Crystal record: KAuO5 (Ibam)

This crystal was modelled from KAuS5 (Ibam) by replacing S by O.

VASP relaxed the cell in PBE, with PBE PAW potentials (O, K_sv, Au), a 520 eV cutoff, Gaussian smearing of 0.02 eV. That geometry also served for the hybrid HSE06@PBE (GPAW). A copy was also relaxed with the machine-learned potential MACE-MPA-0+D3(BJ).

Computing times, on virtual CPUs of a shared server
Method | k-points | One run
PBE (VASP) | 4×4×4 | not given
HSE06@PBE (GPAW) | 2×2×2 | 8.6 min on 8 CPUs
MACE-MPA-0+D3(BJ) | n/a | under 1 s on 1 CPU
One run is the wall time to compute the 28-atom cell from scratch, at fixed geometry with those k-points, plus any analysis of its bands, orbitals and charges, which differs between methods.

A machine-learned potential finds that this structure, once disturbed, distorts and gains at least 25 meV per atom.

Method | Band gap (eV) | Formation energy (eV/atom) | Volume per atom (Å³) | Harmonic-mean electron mass (m_e)
PBE | 1.78 | −0.208 | 17.66 | 1.378
HSE06@PBE | 3.04 | n/a | n/a | n/a
MACE-MPA-0+D3(BJ) | n/a | −0.350 | 16.43 | n/a

In PBE the gap is direct; the valence edge is mainly Au d, O p and Au s; the conduction edge is mainly O p.

At 0 K, MACE-MPA-0+D3(BJ) finds it unstable, with imaginary vibration at the zone centre (down to 520i cm⁻¹).

{"space_group": "Ibam (No. 72)", "abc_angstrom": [7.793, 9.833, 12.905], "angles": [90, 90, 90], "sites": [["O", "16k", 0.3016, 0.2875, 0.0941], ["O", "16k", 0.3156, 0.1527, 0.1383], ["O", "8j", 0.4093, 0.3027, 0], ["K", "4a", 0, 0, 0.25], ["K", "4d", 0, 0.5, 0], ["Au", "8g", 0, 0.3481, 0.25]]}